Relaxed structures: CdCr2S4

The amount of P in CdCr2S4 was varied, by putting it in place of one S atom in cells of 28 and 14 atoms. In each cell the atoms and the lattice relaxed.

P substituting for S in CdCr2S4 (Fd-3m), 6.25% P, spin-polarized, relaxed in r2SCAN (VASP):
28
Lattice="-5.1451 5.1451 0 -5.1312 -5.1312 0.0218 -0.0217 -0.0217 10.2966" pbc="T T T"
S -1.132 1.114 1.135
S -4.031 4.013 1.135
Cr -3.853 -3.853 1.314
Cr -1.298 -1.298 1.274
S -3.706 -1.44 1.455
S -6.585 1.44 1.455
Cd -2.582 2.564 2.564
S -3.699 -3.699 3.725
S -1.447 -1.447 3.699
Cr -3.864 -1.283 3.866
Cr -6.428 1.281 3.866
S -6.266 -1.121 4.004
S -4.013 1.132 4.03
Cd -0.014 -0.014 5.157
S -4.005 -1.117 6.278
S -6.262 1.14 6.278
Cr -6.407 -1.261 6.475
Cr -3.848 1.297 6.451
S -6.568 -3.686 6.634
S -8.831 -1.423 6.634
Cd -2.604 -2.604 7.713
P -6.632 -1.487 8.83
S -3.711 1.434 8.865
Cr -6.422 -3.865 9.054
Cr -9.01 -1.277 9.054
S -4.023 -4.023 9.201
S -1.181 -1.181 9.18
Cd -5.181 -0.036 10.277

P substituting for S in CdCr2S4 (Fd-3m), 6.25% P, spin-polarized, relaxed in PBEsol (VASP):
28
Lattice="-5.0778 5.0778 0 -5.0788 -5.0788 -0.0061 0.0061 0.0061 10.1363" pbc="T T T"
S -6.176 -3.977 1.101
S -9.055 -1.098 1.101
Cr -1.274 -1.274 1.246
Cr -3.801 -3.801 1.266
S -3.64 -1.423 1.428
S -6.501 1.437 1.428
Cd -2.542 2.536 2.519
S -3.645 -3.645 3.641
S -1.438 -1.438 3.633
Cr -3.82 -1.269 3.798
Cr -6.347 1.258 3.798
S -6.182 -1.104 3.928
S -3.97 1.107 3.966
Cd -0.008 -0.008 5.065
S -3.967 -1.094 6.173
S -6.172 1.111 6.173
Cr -3.797 1.281 6.347
Cr -6.337 -1.26 6.359
S -6.5 -3.637 6.496
S -8.714 -1.422 6.496
Cd -2.54 -2.54 7.59
P -6.528 -1.45 8.707
S -3.622 1.456 8.72
Cr -6.327 -3.79 8.867
Cr -8.868 -1.25 8.867
S -3.961 -3.961 9.032
S -1.128 -1.128 9.036
Cd -5.09 -0.012 10.099

P substituting for S in CdCr2S4 (Fd-3m), 12.5% P, spin-polarized, relaxed in r2SCAN (VASP):
14
Lattice="-0.0445 5.1193 5.1193 0 -5.1638 5.1638 5.1638 0 -5.1638" pbc="T T T"
P 3.664 -1.5 -1.5
Cd 5.12 -0.044 -0.044
S 4.046 -4.031 1.133
S 1.133 -1.118 1.133
Cr 3.853 3.853 1.247
Cr 1.295 1.295 1.295
S 3.705 1.432 1.432
Cd 2.543 -2.621 2.543
S 1.432 1.432 3.705
Cr 3.853 1.247 3.853
Cr 1.247 3.853 3.853
S 1.133 -4.031 4.046
S 3.974 -1.189 3.974
S 1.432 -1.459 6.595

P substituting for S in CdCr2S4 (Fd-3m), 12.5% P, spin-polarized, relaxed in PBEsol (VASP):
14
Lattice="0.0133 5.0763 5.0763 0 -5.063 5.0631 5.063 0 -5.0631" pbc="T T T"
P 3.608 -1.455 -1.456
Cd 5.03 -0.033 -0.034
S 3.981 -3.953 1.11
S 1.11 -1.082 1.11
Cr 1.293 1.293 1.293
Cr 3.818 3.818 1.272
S 3.669 1.449 1.449
Cd 2.518 -2.545 2.518
S 1.449 1.449 3.669
Cr 3.818 1.272 3.818
Cr 1.272 3.818 3.818
S 3.939 -1.124 3.939
S 1.11 -3.953 3.981
S 1.449 -1.394 6.512
